Relaxed structures: MnFe2Ni9

Films of MnFe2Ni9 with (0001) faces were cut to different thicknesses. Each has the bulk's composition, and bare surfaces. Indices refer to the conventional cell of the ordered crystal (P-3m1). On the cubic axes of the simpler crystal in which Mn and Fe aren't told apart, (0001) is of the type {111}. The in-plane lattice was held at the bulk's, and all atoms relaxed.

The (0001) surface of MnFe2Ni9 (P-3m1), 6.1 Å film, spin-polarized, relaxed in PBEsol (Quantum ESPRESSO):
12
Lattice="4.9428 0 0 -2.4714 4.2806 0 0 0 17.0618" pbc="T T F"
Ni 1.23 0.71 6.538
Ni 3.713 0.71 6.538
Fe 0 2.854 6.541
Ni 2.471 2.86 6.538
Mn 0 0 8.531
Ni 2.471 0 8.531
Ni -1.236 2.14 8.531
Ni 1.236 2.14 8.531
Ni 0 1.421 10.524
Fe 2.471 1.427 10.521
Ni -1.241 3.57 10.524
Ni 1.241 3.57 10.524

The (0001) surface of MnFe2Ni9 (P-3m1), 12.1 Å film, spin-polarized, relaxed in PBEsol (Quantum ESPRESSO):
24
Lattice="4.9428 0 0 -2.4714 4.2806 0 0 0 23.1188" pbc="T T F"
Ni 1.234 0.712 6.535
Ni 3.709 0.712 6.535
Fe 0 2.854 6.55
Ni 2.471 2.856 6.535
Mn 0 0 8.498
Ni 2.471 0 8.536
Ni -1.236 2.14 8.536
Ni 1.236 2.14 8.536
Fe 2.471 1.427 10.549
Ni 0 1.431 10.559
Ni -1.232 3.565 10.559
Ni 1.232 3.565 10.559
Ni 1.239 0.715 12.56
Ni 3.704 0.715 12.56
Ni 2.471 2.85 12.56
Fe 0 2.854 12.57
Mn 0 0 14.621
Ni 2.471 0 14.583
Ni -1.236 2.14 14.583
Ni 1.236 2.14 14.583
Ni 0 1.424 16.584
Fe 2.471 1.427 16.569
Ni -1.238 3.568 16.584
Ni 1.238 3.568 16.584

The (0001) surface of MnFe2Ni9 (P-3m1), 18.2 Å film, spin-polarized, relaxed in PBEsol (Quantum ESPRESSO):
36
Lattice="4.9428 0 0 -2.4714 4.2806 0 0 0 29.1758" pbc="T T F"
Ni 1.233 0.712 6.541
Ni 3.71 0.712 6.541
Ni 2.471 2.857 6.541
Fe 0 2.854 6.553
Mn 0 0 8.503
Ni 2.471 0 8.54
Ni -1.235 2.14 8.54
Ni 1.235 2.14 8.54
Fe 2.471 1.427 10.547
Ni 0 1.432 10.561
Ni -1.231 3.565 10.561
Ni 1.231 3.565 10.561
Ni 1.241 0.717 12.558
Ni 3.701 0.717 12.558
Ni 2.471 2.847 12.558
Fe 0 2.854 12.576
Mn 0 0 14.588
Ni 2.471 0 14.588
Ni -1.236 2.14 14.588
Ni 1.236 2.14 14.588
Ni 0 1.433 16.617
Fe 2.471 1.427 16.6
Ni -1.23 3.564 16.617
Ni 1.23 3.564 16.617
Ni 1.24 0.716 18.614
Ni 3.703 0.716 18.614
Ni 2.471 2.849 18.614
Fe 0 2.854 18.628
Ni 2.471 0 20.636
Ni -1.236 2.14 20.636
Ni 1.236 2.14 20.636
Mn 0 0 20.672
Ni 0 1.424 22.634
Fe 2.471 1.427 22.623
Ni -1.238 3.569 22.634
Ni 1.238 3.569 22.634
